Relaxed structures: VMoS2Se2

Hydrostatic pressure was applied to VMoS2Se2. The atoms and the lattice relaxed at each pressure.

VMoS2Se2 (P-6m2), spin-polarized, relaxed in r2SCAN+rVV10 (VASP):
{"group": "P-6m2", "cell": {"a": 3.245, "c": 12.665}, "sites": [["Mo", "1a", 0, 0, 0], ["S", "2h", "1/3", "2/3", 0.1211], ["Se", "2g", 0, 0, 0.373], ["V", "1d", "1/3", "2/3", 0.5]]}

VMoS2Se2 (P-6m2), spin-polarized, relaxed in LDA (CP2K):
{"group": "P-6m2", "cell": {"a": 3.183, "c": 12.218}, "sites": [["Mo", "1a", 0, 0, 0], ["S", "2h", "1/3", "2/3", 0.1259], ["Se", "2g", 0, 0, 0.3691], ["V", "1d", "1/3", "2/3", 0.5]]}

VMoS2Se2 (P-6m2), at 1.5 GPa, spin-polarized, relaxed in PBE+D3(BJ) (VASP):
{"group": "P-6m2", "cell": {"a": 3.19, "c": 12.035}, "sites": [["Mo", "1a", 0, 0, 0], ["S", "2h", "1/3", "2/3", 0.1286], ["Se", "2g", 0, 0, 0.3654], ["V", "1d", "1/3", "2/3", 0.5]]}

VMoS2Se2 (P-6m2), at 1.5 GPa, spin-polarized, relaxed in LDA (CP2K):
{"group": "P-6m2", "cell": {"a": 3.17, "c": 11.981}, "sites": [["Mo", "1a", 0, 0, 0], ["S", "2h", "1/3", "2/3", 0.1285], ["Se", "2g", 0, 0, 0.3667], ["V", "1d", "1/3", "2/3", 0.5]]}

VMoS2Se2 (P-6m2), at 3 GPa, spin-polarized, relaxed in PBE+D3(BJ) (VASP):
{"group": "P-6m2", "cell": {"a": 3.175, "c": 11.871}, "sites": [["Mo", "1a", 0, 0, 0], ["S", "2h", "1/3", "2/3", 0.1305], ["Se", "2g", 0, 0, 0.3637], ["V", "1d", "1/3", "2/3", 0.5]]}

VMoS2Se2 (P-6m2), at 3 GPa, spin-polarized, relaxed in LDA (CP2K):
{"group": "P-6m2", "cell": {"a": 3.157, "c": 11.815}, "sites": [["Mo", "1a", 0, 0, 0], ["S", "2h", "1/3", "2/3", 0.1304], ["Se", "2g", 0, 0, 0.365], ["V", "1d", "1/3", "2/3", 0.5]]}

VMoS2Se2 (P-6m2), at 4.5 GPa, spin-polarized, relaxed in PBE+D3(BJ) (VASP):
{"group": "P-6m2", "cell": {"a": 3.161, "c": 11.741}, "sites": [["Mo", "1a", 0, 0, 0], ["S", "2h", "1/3", "2/3", 0.132], ["Se", "2g", 0, 0, 0.3623], ["V", "1d", "1/3", "2/3", 0.5]]}

VMoS2Se2 (P-6m2), at 4.5 GPa, spin-polarized, relaxed in r2SCAN+rVV10 (VASP):
{"group": "P-6m2", "cell": {"a": 3.202, "c": 12.016}, "sites": [["Mo", "1a", 0, 0, 0], ["S", "2h", "1/3", "2/3", 0.1279], ["Se", "2g", 0, 0, 0.3663], ["V", "1d", "1/3", "2/3", 0.5]]}

VMoS2Se2 (P-6m2), at 4.5 GPa, spin-polarized, relaxed in LDA (CP2K):
{"group": "P-6m2", "cell": {"a": 3.144, "c": 11.687}, "sites": [["Mo", "1a", 0, 0, 0], ["S", "2h", "1/3", "2/3", 0.132], ["Se", "2g", 0, 0, 0.3636], ["V", "1d", "1/3", "2/3", 0.5]]}
